Relaxed structures: In2Ge2O7

In In2Ge2O7, every O atom was replaced by S or Te. Each began in the structure of In2Ge2O7, and the atoms and the lattice relaxed within its symmetry.

In2Ge2O7 (Fd-3m), relaxed in r2SCAN (VASP):
{"group": "Fd-3m", "origin": 2, "cell": {"a": 9.754}, "sites": [["Ge", "16d", 0, 0, 0.5], ["In", "16c", 0, 0, 0], ["O", "8a", 0.125, 0.125, 0.125], ["O", "48f", 0.0787, 0.375, 0.875]]}

In2Ge2S7 (Fd-3m), unstable to distortion according to a learned potential, relaxed in PBEsol (VASP):
{"group": "Fd-3m", "origin": 2, "cell": {"a": 12.132}, "sites": [["Ge", "16d", 0, 0, 0.5], ["In", "16c", 0, 0, 0], ["S", "8a", 0.125, 0.125, 0.125], ["S", "48f", 0.0858, 0.375, 0.875]]}

In2Ge2Te7 (Fd-3m), unstable to distortion according to a learned potential, relaxed in PBEsol (VASP):
{"group": "Fd-3m", "origin": 2, "cell": {"a": 13.969}, "sites": [["Ge", "16d", 0, 0, 0.5], ["In", "16c", 0, 0, 0], ["Te", "8a", 0.125, 0.125, 0.125], ["Te", "48f", 0.0927, 0.375, 0.875]]}
